Relaxed structures: In2PAs

In In2PAs, one P atom in 6 (site 3 of 3) was replaced by S or Ge. All runs used one cell of 24 atoms, in which the atoms and the lattice relaxed.

In2PAs (P1), relaxed in r2SCAN (VASP):
24
Lattice="-2.4532 -4.2451 6.9354 2.4537 -4.2456 -6.9355 11.0311 -2.1233 -0.0034" pbc="T T T"
P 6.109 -6.368 -4.354
As 2.481 -4.246 -4.329
As 9.796 -4.246 -4.331
In 8.513 -6.368 -3.5
In 1.237 -6.368 -3.415
In 4.958 -4.246 -3.444
In 1.236 -2.123 -3.415
P 4.884 -8.491 -0.865
P 1.253 -6.369 -0.854
As 8.577 -6.368 -0.881
P 4.884 -4.245 -0.865
P 1.253 -2.123 -0.854
In 7.305 -8.491 -0.014
In 3.681 -6.368 -0.005
In 0.049 -4.246 -0.031
In 7.304 -4.245 -0.014
In 3.681 -2.123 -0.005
P 3.656 -6.368 2.582
As 0.028 -4.246 2.606
As 7.343 -4.245 2.604
In 6.059 -6.368 3.435
In 2.504 -4.245 3.491
As 6.124 -6.368 6.054
In -2.404 -4.246 6.904

In2PAs (P1), relaxed in PBE (GPAW):
24
Lattice="-2.4792 -4.2808 7.0031 2.4798 -4.2816 -7.0034 11.1455 -2.1413 -0.0044" pbc="T T T"
P 6.172 -6.422 -4.399
As 2.511 -4.282 -4.372
As 9.9 -4.281 -4.375
In 8.593 -6.422 -3.537
In 5.012 -4.282 -3.476
In 1.25 -6.422 -3.443
In 1.25 -2.141 -3.443
P 4.934 -8.562 -0.875
P 1.27 -6.422 -0.862
As 8.668 -6.422 -0.892
P 4.934 -4.281 -0.875
P 1.27 -2.141 -0.862
In 7.373 -8.563 -0.016
In 3.719 -6.422 -0.005
In 0.054 -4.282 -0.033
In 7.373 -4.282 -0.016
In 3.719 -2.141 -0.005
P 3.693 -6.422 2.605
As 0.031 -4.281 2.631
As 7.421 -4.281 2.629
In 6.113 -6.422 3.467
In 2.532 -4.281 3.527
As 6.189 -6.422 6.111
In -2.426 -4.281 6.97

S substituting for P (site 3 of 3) in In2PAs (P1), 1 in 6, relaxed in r2SCAN (VASP):
24
Lattice="-2.47 -4.2856 6.9522 2.4693 -4.286 -6.9527 11.0676 -2.142 -0.0163" pbc="T T T"
P 6.109 -6.426 -4.367
As 2.508 -4.308 -4.325
As 9.818 -4.289 -4.341
In 8.53 -6.434 -3.521
In 5.005 -4.276 -3.454
In 1.219 -6.43 -3.434
P 4.891 -8.562 -0.871
P 1.283 -6.431 -0.868
As 8.588 -6.419 -0.89
P 4.881 -4.294 -0.879
As 8.598 -2.152 -0.888
S 1.258 -2.139 -0.859
In 7.329 -8.575 -0.028
In 0.022 -8.501 -0.015
In 3.713 -6.429 0.005
In 0.02 -4.355 -0.024
In 7.31 -4.282 -0.023
In 3.782 -2.141 0.013
P 3.664 -6.43 2.588
As 0.039 -4.265 2.622
As 7.345 -4.282 2.602
In -1.217 -6.428 3.439
In 6.075 -6.423 3.435
In 2.535 -4.295 3.501

S substituting for P (site 3 of 3) in In2PAs (P1), 1 in 6, relaxed in PBE (GPAW):
24
Lattice="-2.4929 -4.3211 7.0153 2.4925 -4.3223 -7.0162 11.1684 -2.1603 -0.0174" pbc="T T T"
P 6.164 -6.481 -4.408
As 2.534 -4.346 -4.363
As 9.906 -4.325 -4.383
In 8.604 -6.489 -3.557
In 1.23 -6.484 -3.46
In 5.054 -4.312 -3.484
P 4.938 -8.633 -0.879
P 1.297 -6.485 -0.874
As 8.665 -6.473 -0.901
P 4.927 -4.331 -0.887
S 1.27 -2.158 -0.866
As 8.675 -2.171 -0.9
In 0.023 -8.573 -0.016
In 7.394 -8.647 -0.03
In 3.747 -6.483 0.003
In 0.02 -4.392 -0.023
In 7.374 -4.318 -0.025
In 3.819 -2.16 0.013
P 3.696 -6.483 2.608
As 0.042 -4.298 2.648
As 7.413 -4.318 2.623
In -1.229 -6.482 3.473
In 6.125 -6.476 3.462
In 2.562 -4.331 3.535

Ge substituting for P (site 3 of 3) in In2PAs (P1), 1 in 6, relaxed in r2SCAN (VASP):
24
Lattice="-2.4332 -4.2654 6.918 2.4355 -4.2646 -6.9167 11.0979 -2.1354 0.0507" pbc="T T T"
P 6.156 -6.4 -4.292
As 2.482 -4.257 -4.315
In 1.236 -6.397 -3.407
In 8.555 -6.403 -3.436
In 4.976 -4.269 -3.41
In 12.28 -4.267 -3.383
P 4.903 -8.523 -0.843
P 1.261 -6.399 -0.842
As 8.637 -6.417 -0.816
P 4.947 -4.276 -0.826
Ge 1.282 -2.133 -0.82
In 7.303 -8.52 -0.009
In 3.702 -6.393 0.01
In 0.043 -4.29 -0.048
In 7.365 -4.277 0.019
In 3.734 -2.142 0.029
As 7.383 -8.53 2.613
P 3.691 -6.397 2.601
As 0.043 -4.273 2.601
As 7.414 -4.267 2.647
In 6.103 -6.394 3.46
In 2.533 -4.262 3.497
As 6.172 -6.38 6.088
In -2.411 -4.243 6.862

Ge substituting for P (site 3 of 3) in In2PAs (P1), 1 in 6, relaxed in PBE (GPAW):
24
Lattice="-2.4528 -4.3214 6.9838 2.4544 -4.2961 -6.9677 11.2134 -2.1566 0.0647" pbc="T T T"
P 6.216 -6.459 -4.312
As 2.509 -4.295 -4.341
In 1.243 -6.456 -3.422
In 8.634 -6.463 -3.449
In 5.031 -4.306 -3.425
In 12.399 -4.296 -3.405
P 4.952 -8.609 -0.83
P 1.278 -6.464 -0.836
As 8.726 -6.482 -0.803
P 4.997 -4.319 -0.82
Ge 1.299 -2.159 -0.818
In 7.373 -8.604 0.008
In 3.744 -6.458 0.026
In 0.042 -4.341 -0.042
In 7.436 -4.32 0.033
In 3.782 -2.163 0.039
P 3.73 -6.468 2.639
As 0.05 -4.321 2.633
As 7.457 -8.624 2.658
As 7.492 -4.317 2.686
In 6.162 -6.463 3.504
In 2.568 -4.312 3.539
As 6.24 -6.457 6.158
In 8.781 -6.444 6.985
